Relaxed structures: Pb6SSe5

In Pb6SSe5, every Pb atom was replaced by Mg or Cd. Each began in the structure of Pb6SSe5, and the atoms and the lattice relaxed within its symmetry.

Pb6SSe5 (C2/m), relaxed in PBEsol (our DFT code):
{"group": "C2/m", "cell": {"a": 7.434, "b": 12.881, "c": 7.436, "beta": 109.5}, "sites": [["Pb", "4i", 0.2443, 0.5, 0.2532], ["Pb", "8j", 0.2455, 0.3365, 0.7465], ["S", "2d", 0, 0.5, 0.5], ["Se", "2a", 0, 0, 0], ["Se", "4g", 0, 0.3305, 0], ["Se", "4h", 0, 0.1659, 0.5]]}

Pb6SSe5 (C2/m), relaxed in LDA (VASP):
{"group": "C2/m", "cell": {"a": 7.372, "b": 12.77, "c": 7.374, "beta": 109.49}, "sites": [["Pb", "4i", 0.2441, 0.5, 0.2529], ["Pb", "8j", 0.2454, 0.3365, 0.7463], ["S", "2d", 0, 0.5, 0.5], ["Se", "2a", 0, 0, 0], ["Se", "4g", 0, 0.3304, 0], ["Se", "4h", 0, 0.1658, 0.5]]}

Pb6SSe5 (C2/m), relaxed in r2SCAN (our DFT code):
{"group": "C2/m", "cell": {"a": 7.525, "b": 13.039, "c": 7.526, "beta": 109.5}, "sites": [["Pb", "4i", 0.2447, 0.5, 0.2539], ["Pb", "8j", 0.246, 0.3364, 0.7472], ["S", "2d", 0, 0.5, 0.5], ["Se", "2a", 0, 0, 0], ["Se", "4g", 0, 0.3309, 0], ["Se", "4h", 0, 0.1659, 0.5]]}

Pb6SSe5 (C2/m), relaxed in SCAN+rVV10 (VASP):
{"group": "C2/m", "cell": {"a": 7.475, "b": 12.949, "c": 7.475, "beta": 109.49}, "sites": [["Pb", "4i", 0.2454, 0.5, 0.2537], ["Pb", "8j", 0.2462, 0.3361, 0.747], ["S", "2d", 0, 0.5, 0.5], ["Se", "2a", 0, 0, 0], ["Se", "4g", 0, 0.331, 0], ["Se", "4h", 0, 0.1661, 0.5]]}

Mg6SSe5 (C2/m), relaxed in PBEsol (our DFT code):
{"group": "C2/m", "cell": {"a": 6.622, "b": 11.469, "c": 6.62, "beta": 109.47}, "sites": [["Mg", "4i", 0.2422, 0.5, 0.2534], ["Mg", "8j", 0.2444, 0.3377, 0.7464], ["S", "2d", 0, 0.5, 0.5], ["Se", "2a", 0, 0, 0], ["Se", "4g", 0, 0.3326, 0], ["Se", "4h", 0, 0.1669, 0.5]]}

Mg6SSe5 (C2/m), relaxed in LDA (VASP):
{"group": "C2/m", "cell": {"a": 6.559, "b": 11.359, "c": 6.556, "beta": 109.48}, "sites": [["Mg", "4i", 0.2422, 0.5, 0.2535], ["Mg", "8j", 0.2444, 0.3377, 0.7464], ["S", "2d", 0, 0.5, 0.5], ["Se", "2a", 0, 0, 0], ["Se", "4g", 0, 0.3325, 0], ["Se", "4h", 0, 0.1669, 0.5]]}

Mg6SSe5 (C2/m), relaxed in SCAN+rVV10 (VASP):
{"group": "C2/m", "cell": {"a": 6.617, "b": 11.46, "c": 6.614, "beta": 109.46}, "sites": [["Mg", "4i", 0.2425, 0.5, 0.2538], ["Mg", "8j", 0.2446, 0.3376, 0.7467], ["S", "2d", 0, 0.5, 0.5], ["Se", "2a", 0, 0, 0], ["Se", "4g", 0, 0.333, 0], ["Se", "4h", 0, 0.1669, 0.5]]}

Cd6SSe5 (C2/m), unstable to distortion according to a learned potential, relaxed in PBEsol (our DFT code):
{"group": "C2/m", "cell": {"a": 6.852, "b": 11.863, "c": 6.844, "beta": 109.57}, "sites": [["Cd", "4i", 0.2422, 0.5, 0.2524], ["Cd", "8j", 0.2443, 0.3376, 0.7461], ["S", "2d", 0, 0.5, 0.5], ["Se", "2a", 0, 0, 0], ["Se", "4g", 0, 0.3327, 0], ["Se", "4h", 0, 0.167, 0.5]]}

Cd6SSe5 (C2/m), unstable to distortion according to a learned potential, relaxed in LDA (VASP):
{"group": "C2/m", "cell": {"a": 6.796, "b": 11.758, "c": 6.787, "beta": 109.54}, "sites": [["Cd", "4i", 0.2423, 0.5, 0.2526], ["Cd", "8j", 0.2444, 0.3375, 0.7462], ["S", "2d", 0, 0.5, 0.5], ["Se", "2a", 0, 0, 0], ["Se", "4g", 0, 0.3326, 0], ["Se", "4h", 0, 0.167, 0.5]]}

Cd6SSe5 (C2/m), unstable to distortion according to a learned potential, relaxed in r2SCAN (our DFT code):
{"group": "C2/m", "cell": {"a": 6.918, "b": 11.983, "c": 6.915, "beta": 109.47}, "sites": [["Cd", "4i", 0.2427, 0.5, 0.2525], ["Cd", "8j", 0.2447, 0.3373, 0.7464], ["S", "2d", 0, 0.5, 0.5], ["Se", "2a", 0, 0, 0], ["Se", "4g", 0, 0.3332, 0], ["Se", "4h", 0, 0.1671, 0.5]]}
